Trigonal SrCaBi2O6 from first principles

This crystal was modelled from CaBiO3 (R3) by replacing 50% of the Ca by Sr in an ordered pattern.

How was it computed?
r2SCAN: meta-GGA DFT (our DFT code), gave the structure
HSE06: hybrid DFT (VASP), at the r2SCAN geometry
PBEsol: plane-wave DFT (our DFT code), relaxed for itself

Computing times, on virtual CPUs of a shared AMD EPYC server
Method | k-points | One run
r2SCAN (our DFT code) | 5×5×5 | 46 s on 1 CPU
PBEsol (our DFT code) | 5×5×5 | 31 s on 1 CPU
r2SCAN+D3(BJ)-ATM (our DFT code) | 5×5×5 | 24 s on 1 CPU
HSE06 (VASP) | 3×3×3 | not given
DSH (our DFT code) | 3×3×3 | 45 s on 1 CPU
One run is the wall time to compute the 10-atom cell from scratch, at fixed geometry with those k-points, plus any analysis of its bands, orbitals and charges, which differs between methods. One run of DSH (our DFT code) leaves out the run for its permittivity.

Spin-orbit coupling is left out of the properties listed below, though the crystal holds Bi.

Where are the atoms?
Trigonal, R3 (No. 146, hexagonal axes), with a = 6.027 Å, c = 14.544 Å
O 9b (0.3284, 0.0669, 0.2131), 9b (0.0545, 0.6240, 0.0514)
Sr 3a (0, 0, 0.0177)
Ca 3a (0, 0, 0.7818)
Bi 3a (0, 0, 0.4979), 3a (0, 0, 0.2818)

Sr has 6 O at 2.50 to 2.74 Å; Ca has 6 O at 2.30 to 2.34 Å; Bi has 6 O at 2.07 to 2.53 Å.

What does the calculation predict?
Band gap (eV): r2SCAN gives 2.45, HSE06 gives 3.30, PBEsol gives 1.94
Formation energy (eV/atom): r2SCAN gives −2.009, PBEsol gives −1.915
Volume per atom (Å³): r2SCAN gives 15.25, PBEsol gives 15.13
Mean static permittivity: r2SCAN gives 21.0, PBEsol gives 20.2
Bulk modulus (GPa): PBEsol gives 90
Harmonic-mean electron mass (m_e): r2SCAN gives 1.826, PBEsol gives 1.998

In r2SCAN the gap is indirect; the valence edge is mainly O p; the conduction edge is mainly O p and Bi s. The hybrid DSH in our DFT code disagrees on the band gap, giving 4.32 eV.

What is known of its stability?
At 0 K, r2SCAN finds no imaginary vibration at the zone centre. Its r2SCAN energy of mixing from CaBiO3 and SrBiO3 in the R3 structure is −21 meV/atom.